Relaxed structures: TaWN2

In TaWN2, one N atom in 18 was replaced by C, O or P. All runs used one cell of 36 atoms, in which the atoms and the lattice relaxed.

TaWN2 (P-6m2), relaxed in r2SCAN (VASP):
{"group": "P-6m2", "cell": {"a": 2.901, "c": 5.774}, "sites": [["N", "2h", "1/3", "2/3", 0.2472], ["Ta", "1b", 0, 0, 0.5], ["W", "1a", 0, 0, 0]]}

C substituting for N in TaWN2 (P-6m2), 1 in 18, relaxed in r2SCAN (VASP):
{"group": "R3m", "cell": {"a": 8.72, "c": 17.283}, "sites": [["C", "3a", 0, 0, 0.6359], ["N", "3a", 0, 0, 0.1398], ["N", "3a", 0, 0, 0.305], ["N", "3a", 0, 0, 0.4734], ["N", "3a", 0, 0, 0.8072], ["N", "3a", 0, 0, 0.9711], ["N", "18c", 0.0002, 0.3344, 0.6377], ["N", "18c", 0.0007, 0.3335, 0.1402], ["Ta", "9b", 0.1109, 0.5554, 0.3885], ["Ta", "9b", 0.1111, 0.2221, 0.0555], ["Ta", "9b", 0.1111, 0.5555, 0.0557], ["W", "9b", 0.1104, 0.2209, 0.2222], ["W", "9b", 0.1106, 0.2211, 0.5561], ["W", "9b", 0.1111, 0.2221, 0.8888]]}

C substituting for N in TaWN2 (P-6m2), 1 in 18, relaxed in PBEsol (VASP):
{"group": "R3m", "cell": {"a": 8.673, "c": 17.204}, "sites": [["C", "3a", 0, 0, 0.636], ["N", "3a", 0, 0, 0.1399], ["N", "3a", 0, 0, 0.3047], ["N", "3a", 0, 0, 0.4734], ["N", "3a", 0, 0, 0.8071], ["N", "3a", 0, 0, 0.971], ["N", "18c", 0.0002, 0.3343, 0.6376], ["N", "18c", 0.0007, 0.3334, 0.1402], ["Ta", "9b", 0.1107, 0.5554, 0.3887], ["Ta", "9b", 0.111, 0.2221, 0.0555], ["Ta", "9b", 0.1111, 0.2222, 0.389], ["W", "9b", 0.1106, 0.2213, 0.2223], ["W", "9b", 0.1108, 0.2216, 0.556], ["W", "9b", 0.1111, 0.5555, 0.5555]]}

O substituting for N in TaWN2 (P-6m2), 1 in 18, relaxed in r2SCAN (VASP):
{"group": "R3m", "cell": {"a": 8.7, "c": 17.475}, "sites": [["N", "3a", 0, 0, 0.1406], ["N", "3a", 0, 0, 0.3022], ["N", "3a", 0, 0, 0.4716], ["N", "3a", 0, 0, 0.8109], ["N", "3a", 0, 0, 0.9711], ["N", "18c", 0.0005, 0.3322, 0.1388], ["N", "18c", 0.0006, 0.3298, 0.6367], ["O", "3a", 0, 0, 0.6618], ["Ta", "9b", 0.1091, 0.5546, 0.3922], ["Ta", "9b", 0.1105, 0.2211, 0.3872], ["Ta", "9b", 0.1109, 0.2218, 0.0547], ["W", "9b", 0.1049, 0.5524, 0.8881], ["W", "9b", 0.1074, 0.5537, 0.5564], ["W", "9b", 0.1082, 0.5541, 0.2179]]}

O substituting for N in TaWN2 (P-6m2), 1 in 18, relaxed in PBEsol (VASP):
{"group": "R3m", "cell": {"a": 8.659, "c": 17.365}, "sites": [["N", "3a", 0, 0, 0.1405], ["N", "3a", 0, 0, 0.3024], ["N", "3a", 0, 0, 0.4726], ["N", "3a", 0, 0, 0.8099], ["N", "3a", 0, 0, 0.971], ["N", "18c", 0.0003, 0.3323, 0.139], ["N", "18c", 0.0006, 0.3301, 0.6367], ["O", "3a", 0, 0, 0.6596], ["Ta", "9b", 0.1089, 0.5545, 0.3918], ["Ta", "9b", 0.1105, 0.221, 0.3875], ["Ta", "9b", 0.1109, 0.2219, 0.0547], ["W", "9b", 0.1064, 0.5532, 0.8882], ["W", "9b", 0.1074, 0.5537, 0.2183], ["W", "9b", 0.1083, 0.5542, 0.5562]]}

P substituting for N in TaWN2 (P-6m2), 1 in 18, relaxed in r2SCAN (VASP):
{"group": "R3m", "cell": {"a": 8.797, "c": 17.425}, "sites": [["N", "3a", 0, 0, 0.1414], ["N", "3a", 0, 0, 0.3043], ["N", "3a", 0, 0, 0.4655], ["N", "3a", 0, 0, 0.8084], ["N", "3a", 0, 0, 0.9734], ["N", "18c", 0.0008, 0.3378, 0.6385], ["N", "18c", 0.001, 0.3316, 0.1401], ["P", "3a", 0, 0, 0.6331], ["Ta", "9b", 0.1034, 0.5517, 0.3916], ["Ta", "9b", 0.1101, 0.2201, 0.0558], ["Ta", "9b", 0.1102, 0.2204, 0.3885], ["W", "9b", 0.0882, 0.5441, 0.2196], ["W", "9b", 0.1045, 0.5522, 0.5562], ["W", "9b", 0.1072, 0.5536, 0.889]]}

P substituting for N in TaWN2 (P-6m2), 1 in 18, relaxed in PBEsol (VASP):
{"group": "R3m", "cell": {"a": 8.747, "c": 17.344}, "sites": [["N", "3a", 0, 0, 0.1413], ["N", "3a", 0, 0, 0.3044], ["N", "3a", 0, 0, 0.4674], ["N", "3a", 0, 0, 0.8083], ["N", "3a", 0, 0, 0.9728], ["N", "18c", 0.001, 0.3375, 0.6382], ["N", "18c", 0.0013, 0.3317, 0.1402], ["P", "3a", 0, 0, 0.6343], ["Ta", "9b", 0.102, 0.551, 0.3919], ["Ta", "9b", 0.1103, 0.2206, 0.0557], ["Ta", "9b", 0.1105, 0.2209, 0.3885], ["W", "9b", 0.0913, 0.5457, 0.2193], ["W", "9b", 0.107, 0.5535, 0.5562], ["W", "9b", 0.1094, 0.5547, 0.8889]]}
